Relaxed structures: MnFe3PtNi

Hydrostatic pressure was applied to MnFe3PtNi. The atoms and the lattice relaxed at each pressure.

MnFe3PtNi (Pmm2), at 2.5 GPa, spin-polarized, relaxed in PBEsol (doubtful):
{"group": "Pmm2", "cell": {"a": 2.55, "b": 3.571, "c": 7.593}, "sites": [["Fe", "1a", 0, 0, 0.0001], ["Fe", "1a", 0, 0, 0.3169], ["Fe", "1a", 0, 0, 0.6815], ["Mn", "1d", 0.5, 0.5, 0.161], ["Ni", "1d", 0.5, 0.5, 0.8414], ["Pt", "1d", 0.5, 0.5, 0.4991]]}

MnFe3PtNi (Pmm2), at 2.5 GPa, spin-polarized, relaxed in r2SCAN (doubtful):
{"group": "Pmm2", "cell": {"a": 2.657, "b": 3.745, "c": 7.668}, "sites": [["Fe", "1a", 0, 0, 0.3291], ["Fe", "1a", 0, 0, 0.6785], ["Fe", "1a", 0, 0, 0.9931], ["Mn", "1d", 0.5, 0.5, 0.1572], ["Ni", "1d", 0.5, 0.5, 0.8407], ["Pt", "1d", 0.5, 0.5, 0.5015]]}

MnFe3PtNi (Pmm2), at 5 GPa, spin-polarized, relaxed in PBEsol (doubtful):
{"group": "Pmm2", "cell": {"a": 2.54, "b": 3.554, "c": 7.57}, "sites": [["Fe", "1a", 0, 0, 0.0004], ["Fe", "1a", 0, 0, 0.3164], ["Fe", "1a", 0, 0, 0.6817], ["Mn", "1d", 0.5, 0.5, 0.161], ["Ni", "1d", 0.5, 0.5, 0.8414], ["Pt", "1d", 0.5, 0.5, 0.4991]]}

MnFe3PtNi (Pmm2), at 5 GPa, spin-polarized, relaxed in r2SCAN (doubtful):
{"group": "Pmm2", "cell": {"a": 2.643, "b": 3.73, "c": 7.637}, "sites": [["Fe", "1a", 0, 0, 0.3288], ["Fe", "1a", 0, 0, 0.6786], ["Fe", "1a", 0, 0, 0.9933], ["Mn", "1d", 0.5, 0.5, 0.1571], ["Ni", "1d", 0.5, 0.5, 0.8407], ["Pt", "1d", 0.5, 0.5, 0.5015]]}

MnFe3PtNi (Pmm2), at 7.5 GPa, spin-polarized, relaxed in PBEsol (doubtful):
{"group": "Pmm2", "cell": {"a": 2.532, "b": 3.538, "c": 7.547}, "sites": [["Fe", "1a", 0, 0, 0.0005], ["Fe", "1a", 0, 0, 0.316], ["Fe", "1a", 0, 0, 0.6819], ["Mn", "1d", 0.5, 0.5, 0.161], ["Ni", "1d", 0.5, 0.5, 0.8414], ["Pt", "1d", 0.5, 0.5, 0.4992]]}

MnFe3PtNi (Pmm2), at 7.5 GPa, spin-polarized, relaxed in r2SCAN (doubtful):
{"group": "Pmm2", "cell": {"a": 2.631, "b": 3.715, "c": 7.611}, "sites": [["Fe", "1a", 0, 0, 0.3285], ["Fe", "1a", 0, 0, 0.6787], ["Fe", "1a", 0, 0, 0.9936], ["Mn", "1d", 0.5, 0.5, 0.157], ["Ni", "1d", 0.5, 0.5, 0.8408], ["Pt", "1d", 0.5, 0.5, 0.5015]]}
